Relaxed structures: YSc2O4

In YSc2O4, one O atom in 24 (next to 2 Sc and 2 Y) was replaced by N or P. All runs used one cell of 42 atoms, in which the atoms and the lattice relaxed.

YSc2O4 (Cmcm), relaxed in HSE06:
{"group": "Cmcm", "cell": {"a": 3.109, "b": 10.319, "c": 10.279}, "sites": [["O", "4a", 0, 0, 0], ["O", "4c", 0, 0.4614, 0.25], ["O", "8f", 0, 0.2737, 0.6148], ["Sc", "8f", 0, 0.3715, 0.0688], ["Y", "4c", 0, 0.121, 0.25]]}

YSc2O4 (Cmcm), relaxed in HSE12:
{"group": "Cmcm", "cell": {"a": 3.105, "b": 10.304, "c": 10.262}, "sites": [["O", "4a", 0, 0, 0], ["O", "4c", 0, 0.4614, 0.25], ["O", "8f", 0, 0.2737, 0.6149], ["Sc", "8f", 0, 0.3715, 0.0687], ["Y", "4c", 0, 0.121, 0.25]]}

N substituting for O (next to 2 Sc and 2 Y) in YSc2O4 (Cmcm), 1 in 24, relaxed in r2SCAN:
{"group": "Amm2", "cell": {"a": 10.318, "b": 9.364, "c": 10.31}, "sites": [["N", "2b", 0.5, 0, 0.8752], ["O", "2a", 0, 0, 0.7929], ["O", "4c", 0.1328, 0, 0.0609], ["O", "4c", 0.2476, 0, 0.3344], ["O", "4c", 0.3641, 0, 0.6057], ["O", "4d", 0, 0.1664, 0.294], ["O", "4e", 0.5, 0.1619, 0.3713], ["O", "8f", 0.1346, 0.1664, 0.5595], ["O", "8f", 0.2459, 0.1675, 0.8344], ["O", "8f", 0.3631, 0.1677, 0.1082], ["Sc", "4c", 0.1816, 0, 0.7042], ["Sc", "4c", 0.3212, 0, 0.9596], ["Sc", "8f", 0.1809, 0.1659, 0.2039], ["Sc", "8f", 0.319, 0.1666, 0.4618], ["Y", "2a", 0, 0, 0.4528], ["Y", "2b", 0.5, 0, 0.2079], ["Y", "4d", 0, 0.1662, 0.9526], ["Y", "4e", 0.5, 0.1643, 0.7173]]}

N substituting for O (next to 2 Sc and 2 Y) in YSc2O4 (Cmcm), 1 in 24, relaxed in PBEsol:
{"group": "Amm2", "cell": {"a": 10.25, "b": 9.304, "c": 10.251}, "sites": [["N", "2b", 0.5, 0, 0.8757], ["O", "2a", 0, 0, 0.7927], ["O", "4c", 0.1324, 0, 0.0614], ["O", "4c", 0.2476, 0, 0.3344], ["O", "4c", 0.3645, 0, 0.6055], ["O", "4d", 0, 0.1664, 0.2938], ["O", "4e", 0.5, 0.1618, 0.3713], ["O", "8f", 0.1344, 0.1664, 0.5598], ["O", "8f", 0.2459, 0.1676, 0.8344], ["O", "8f", 0.3634, 0.1679, 0.1078], ["Sc", "4c", 0.1816, 0, 0.704], ["Sc", "4c", 0.321, 0, 0.9598], ["Sc", "8f", 0.1808, 0.1659, 0.2037], ["Sc", "8f", 0.3193, 0.1668, 0.462], ["Y", "2a", 0, 0, 0.4529], ["Y", "2b", 0.5, 0, 0.2076], ["Y", "4d", 0, 0.1663, 0.9527], ["Y", "4e", 0.5, 0.1643, 0.7172]]}

N substituting for O (next to 2 Sc and 2 Y) in YSc2O4 (Cmcm), 1 in 24, relaxed in HSE06:
{"group": "Amm2", "cell": {"a": 10.299, "b": 9.341, "c": 10.293}, "sites": [["N", "2b", 0.5, 0, 0.8748], ["O", "2a", 0, 0, 0.7935], ["O", "4c", 0.1328, 0, 0.0607], ["O", "4c", 0.2477, 0, 0.3344], ["O", "4c", 0.3641, 0, 0.6057], ["O", "4d", 0, 0.1664, 0.2945], ["O", "4e", 0.5, 0.1619, 0.3707], ["O", "8f", 0.1346, 0.1663, 0.5594], ["O", "8f", 0.2461, 0.1674, 0.8344], ["O", "8f", 0.3631, 0.1676, 0.1082], ["Sc", "4c", 0.1817, 0, 0.7044], ["Sc", "4c", 0.3211, 0, 0.9594], ["Sc", "8f", 0.1811, 0.1659, 0.2042], ["Sc", "8f", 0.3188, 0.1665, 0.4614], ["Y", "2a", 0, 0, 0.4531], ["Y", "2b", 0.5, 0, 0.2077], ["Y", "4d", 0, 0.1662, 0.9529], ["Y", "4e", 0.5, 0.1642, 0.7174]]}

N substituting for O (next to 2 Sc and 2 Y) in YSc2O4 (Cmcm), 1 in 24, relaxed in HSE12:
{"group": "Amm2", "cell": {"a": 10.282, "b": 9.33, "c": 10.278}, "sites": [["N", "2b", 0.5, 0, 0.8748], ["O", "2a", 0, 0, 0.7935], ["O", "4c", 0.1328, 0, 0.0605], ["O", "4c", 0.2477, 0, 0.3344], ["O", "4c", 0.3641, 0, 0.6057], ["O", "4d", 0, 0.1664, 0.2946], ["O", "4e", 0.5, 0.1619, 0.3707], ["O", "8f", 0.1346, 0.1663, 0.5593], ["O", "8f", 0.246, 0.1674, 0.8345], ["O", "8f", 0.3631, 0.1676, 0.1083], ["Sc", "4c", 0.1818, 0, 0.7045], ["Sc", "4c", 0.3209, 0, 0.9594], ["Sc", "8f", 0.1812, 0.1659, 0.2044], ["Sc", "8f", 0.3186, 0.1665, 0.4613], ["Y", "2a", 0, 0, 0.4531], ["Y", "2b", 0.5, 0, 0.2077], ["Y", "4d", 0, 0.1663, 0.9529], ["Y", "4e", 0.5, 0.1642, 0.7174]]}

P substituting for O (next to 2 Sc and 2 Y) in YSc2O4 (Cmcm), 1 in 24, relaxed in r2SCAN:
{"group": "Amm2", "cell": {"a": 10.606, "b": 9.371, "c": 10.332}, "sites": [["O", "2a", 0, 0, 0.7897], ["O", "4c", 0.1233, 0, 0.0697], ["O", "4c", 0.2416, 0, 0.3352], ["O", "4c", 0.3616, 0, 0.6003], ["O", "4d", 0, 0.1639, 0.2953], ["O", "4e", 0.5, 0.1586, 0.3623], ["O", "8f", 0.1334, 0.1654, 0.5601], ["O", "8f", 0.2248, 0.1668, 0.8415], ["O", "8f", 0.3537, 0.1712, 0.1112], ["P", "2b", 0.5, 0, 0.897], ["Sc", "4c", 0.1785, 0, 0.702], ["Sc", "4c", 0.287, 0, 0.9671], ["Sc", "8f", 0.1757, 0.1684, 0.2071], ["Sc", "8f", 0.3185, 0.1671, 0.4565], ["Y", "2a", 0, 0, 0.4552], ["Y", "2b", 0.5, 0, 0.1933], ["Y", "4d", 0, 0.1687, 0.9494], ["Y", "4e", 0.5, 0.1703, 0.6981]]}

P substituting for O (next to 2 Sc and 2 Y) in YSc2O4 (Cmcm), 1 in 24, relaxed in PBEsol:
{"group": "Amm2", "cell": {"a": 10.532, "b": 9.307, "c": 10.273}, "sites": [["O", "2a", 0, 0, 0.7891], ["O", "4c", 0.1226, 0, 0.0704], ["O", "4c", 0.2421, 0, 0.3353], ["O", "4c", 0.3621, 0, 0.6001], ["O", "4d", 0, 0.1637, 0.295], ["O", "4e", 0.5, 0.1587, 0.3622], ["O", "8f", 0.1333, 0.1656, 0.5602], ["O", "8f", 0.2247, 0.167, 0.8416], ["O", "8f", 0.3543, 0.1714, 0.1108], ["P", "2b", 0.5, 0, 0.8987], ["Sc", "4c", 0.1786, 0, 0.7017], ["Sc", "4c", 0.2863, 0, 0.9671], ["Sc", "8f", 0.1757, 0.1684, 0.2068], ["Sc", "8f", 0.3191, 0.1674, 0.4567], ["Y", "2a", 0, 0, 0.4553], ["Y", "2b", 0.5, 0, 0.1928], ["Y", "4d", 0, 0.1688, 0.9493], ["Y", "4e", 0.5, 0.1701, 0.6986]]}

P substituting for O (next to 2 Sc and 2 Y) in YSc2O4 (Cmcm), 1 in 24, relaxed in HSE06:
{"group": "Amm2", "cell": {"a": 10.589, "b": 9.347, "c": 10.317}, "sites": [["O", "2a", 0, 0, 0.7903], ["O", "4c", 0.1234, 0, 0.0695], ["O", "4c", 0.2415, 0, 0.3351], ["O", "4c", 0.3617, 0, 0.6002], ["O", "4d", 0, 0.1639, 0.2959], ["O", "4e", 0.5, 0.1586, 0.3614], ["O", "8f", 0.1333, 0.1653, 0.5603], ["O", "8f", 0.2248, 0.1667, 0.8414], ["O", "8f", 0.3536, 0.1711, 0.1112], ["P", "2b", 0.5, 0, 0.8969], ["Sc", "4c", 0.1786, 0, 0.7023], ["Sc", "4c", 0.2868, 0, 0.9672], ["Sc", "8f", 0.1758, 0.1684, 0.2075], ["Sc", "8f", 0.3184, 0.1669, 0.4562], ["Y", "2a", 0, 0, 0.4556], ["Y", "2b", 0.5, 0, 0.1928], ["Y", "4d", 0, 0.1688, 0.9495], ["Y", "4e", 0.5, 0.1703, 0.6979]]}

P substituting for O (next to 2 Sc and 2 Y) in YSc2O4 (Cmcm), 1 in 24, relaxed in HSE12:
{"group": "Amm2", "cell": {"a": 10.572, "b": 9.336, "c": 10.302}, "sites": [["O", "2a", 0, 0, 0.7903], ["O", "4c", 0.1233, 0, 0.0693], ["O", "4c", 0.2414, 0, 0.335], ["O", "4c", 0.3617, 0, 0.6003], ["O", "4d", 0, 0.1638, 0.2959], ["O", "4e", 0.5, 0.1586, 0.3614], ["O", "8f", 0.1334, 0.1653, 0.5603], ["O", "8f", 0.2247, 0.1666, 0.8414], ["O", "8f", 0.3536, 0.171, 0.1113], ["P", "2b", 0.5, 0, 0.8967], ["Sc", "4c", 0.1787, 0, 0.7024], ["Sc", "4c", 0.2868, 0, 0.9674], ["Sc", "8f", 0.1758, 0.1683, 0.2077], ["Sc", "8f", 0.3182, 0.1669, 0.4561], ["Y", "2a", 0, 0, 0.4555], ["Y", "2b", 0.5, 0, 0.1929], ["Y", "4d", 0, 0.1687, 0.9495], ["Y", "4e", 0.5, 0.1704, 0.6977]]}
